Monoclinic La5Sn4 from first principles

La5Sn4 was built from La5Si4 (C2/m) by replacing Si by Sn.

Structure relaxed by r2SCAN in a DFT program. Also run on that structure: the hybrid HSE06 and the hybrid HISS. Relaxed separately: PBEsol.

Computing times, on virtual CPUs of a shared AMD EPYC server
Method | k-points | One run
r2SCAN | 8×8×4 | 3.1 min on 1 CPU
PBEsol | 8×8×4 | 2.1 min on 1 CPU
HSE06 | 8×8×4 | 66 s on 12 CPUs
HISS | 8×8×4 | 70 s on 12 CPUs
One run is the wall time to compute the 9-atom cell from scratch, at fixed geometry with those k-points, plus any analysis of its bands, orbitals and charges, which differs between methods.

HSE06 tends to make a metal's bands too wide and its moments too large, so a GGA is often nearer to measurement. HISS tends to make a metal's bands too wide and its moments too large, so a GGA is often nearer to measurement. HISS is a doubly range-separated hybrid on PBE, with exact exchange only at middle range. The density of states is a broadened average over interpolated bands, and can be 20% or more from the value at the Fermi level itself.

The crystal is monoclinic, C2/m (No. 12), with a = 11.967 Å, b = 4.854 Å, c = 11.134 Å, β = 113.4°. Its sites are Sn 4i (0.3660, 0, 0.3879), 4i (0.4494, 0, 0.1642); La 2a (0, 0, 0), 4i (0.0924, 0, 0.3899), 4i (0.7497, 0, 0.1659).

At 0 K, PBEsol finds no imaginary vibration at the zone centre.

Property | Method and value
Formation energy (eV/atom) | r2SCAN gives −0.867, PBEsol gives −0.782
Volume per atom (Å³) | r2SCAN gives 32.98, PBEsol gives 31.45
Density of states at E_F (states/eV per atom) | r2SCAN gives 0.65, HSE06 gives 0.53, PBEsol gives 0.77, HISS gives 0.51
Highest phonon at Γ (cm⁻¹) | PBEsol gives 154

It has no band gap in r2SCAN, and the states at the Fermi level are mainly La d. It has none in HSE06 or HISS either. The machine-learned potential PET-OMAD-S has no result, as its relaxation didn't settle in 90 steps.